Crystal record: CaZnGe (P4/nmm)

This crystal was derived from CaZnSn (P4/nmm) by replacing Sn by Ge.

How was it computed?
The geometry is from r2SCAN (our DFT code, 500 eV cutoff) under symmetry constraints. Values from PBEsol (our DFT code) follow a separate relaxation.

Computing times, on virtual CPUs of a shared AMD EPYC server
Method | k-points | One run
r2SCAN (our DFT code) | 8×8×5 | 28 s on 1 CPU
PBEsol (our DFT code) | 8×8×5 | 23 s on 1 CPU
MS2 (GPAW) | 8×8×5 | not given
SCAN+rVV10 (VASP) | 8×8×5 | not given
HSE06 (our DFT code) | 7×7×4 | 68 s on 2 CPUs
HSEsol (our DFT code) | 7×7×4 | 62 s on 2 CPUs
One run is the wall time to compute the 6-atom cell from scratch, at fixed geometry with those k-points, plus any analysis of its bands, orbitals and charges, which differs between methods.

The plasma energy is the unscreened one, from the bands' slopes on the Fermi surface, which was sampled on a fine grid of its own, and not on the k-mesh. It is not the plasmon's energy, which is shifted by transitions between bands. Among metals that have been measured, Drude fits to optical data mostly come within 10% of such values for simple and noble metals. They are up to about 40% lower for transition metals and their compounds, and lower still for strongly correlated ones. The mean over directions is a root mean square, and can be far from the value in any one direction: here the values in the basal plane and along c differ by a factor of up to 4.3. The resistivity is only the part that phonons cause in a perfect, ordered crystal, by the Boltzmann equation with harmonic phonons and no thermal expansion. In tests, half of 74 compounds measured 1.1 to 2 times r2SCAN's value, or 1.2 to 2.1 times PBEsol's, in part from their defects. A quarter measured more, carbides often several times as much, and a few about a third less than was computed. The mean over directions is the inverse of the mean conductivity, and is near a polycrystal's value.

Where are the atoms?
{"space_group": "P4/nmm (No. 129, origin choice 1)", "abc_angstrom": [4.248, 4.248, 6.969], "angles": [90, 90, 90], "sites": [["Ca", "2c", 0.5, 0, 0.3235], ["Zn", "2a", 0, 0, 0], ["Ge", "2c", 0, 0.5, 0.2247]]}

What is known of its stability?
At 0 K, r2SCAN finds no imaginary vibration in a supercell of 108 atoms.

What does the calculation predict?
Property | r2SCAN | PBEsol
Formation energy (eV/atom) | −0.568 | −0.533
Volume per atom (Å³) | 20.96 | 20.43
Resistivity from phonons at 300 K (mean over directions), in μΩ cm | 53.1 | 52.1
Drude plasma energy (mean over directions), in eV | 2.24 | 2.68

It has no band gap in r2SCAN, and the states at the Fermi level are mainly Ge p and Ca d. It has none in HSE06 or HSEsol either. With a finer grid through the Fermi surface, r2SCAN gives a Drude plasma energy (mean over directions) of 2.19 eV.